Orthorhombic TaNbRu2Co2 from first principles

The starting structure is that of NbCo2 (Fd-3m), with 1/2 of the Nb replaced by Ta and 1/2 of the Co replaced by Ru in one ordered arrangement.

How was it computed?
r2SCAN: meta-GGA DFT (VASP), gave the structure
PBEsol: plane-wave DFT (GPAW), relaxed for itself
MACE-MPA-0: machine-learned potential, relaxed for itself

Computing times, on virtual CPUs of a shared Intel Xeon server
Method | k-points | One run
r2SCAN (VASP) | 10×10×10 | not given
r2SCAN (GPAW) | 10×10×10 | 6.2 min on 8 CPUs
PBEsol (GPAW) | 10×10×10 | 2.9 min on 8 CPUs
r2SCAN+rVV10 (VASP) | 10×10×10 | not given
MACE-MPA-0 | n/a | under 1 s on 1 CPU
One run is the wall time to compute the 6-atom cell from scratch, at fixed geometry with those k-points, plus any analysis of its bands, orbitals and charges, which differs between methods.

A machine-learned potential finds that this structure, once disturbed, distorts and gains at least 15 meV per atom. The properties listed below are for a state with no moment on Co. The density of states is a broadened average over interpolated bands, and can be 20% or more from the value at the Fermi level itself. The k-mesh alone can make changes of about 3% in the density of states, so its trend here is hardly resolved.

Where are the atoms?
Orthorhombic, Imm2 (No. 44), with a = 4.809 Å, b = 5.008 Å, c = 6.929 Å
Co 4c (0.250, 0, 0.626)
Nb 2b (1/2, 0, 0.254)
Ru 4d (0, 0.250, 0.375)
Ta 2a (0, 0, 0.994)

What does the calculation predict?
Formation energy (eV/atom): r2SCAN gives −0.055, PBEsol gives −0.144, MACE-MPA-0 gives −0.153
Volume per atom (Å³): r2SCAN gives 13.90, PBEsol gives 13.71, MACE-MPA-0 gives 14.11
Density of states at E_F (states/eV per atom): r2SCAN gives 1.30, PBEsol gives 1.35

It has no band gap in r2SCAN, and the states at the Fermi level are mainly Co d and Ru d.

What is known of its stability?
At 0 K, MACE-MPA-0 finds it unstable, with imaginary vibration at the zone centre (down to 42i cm⁻¹).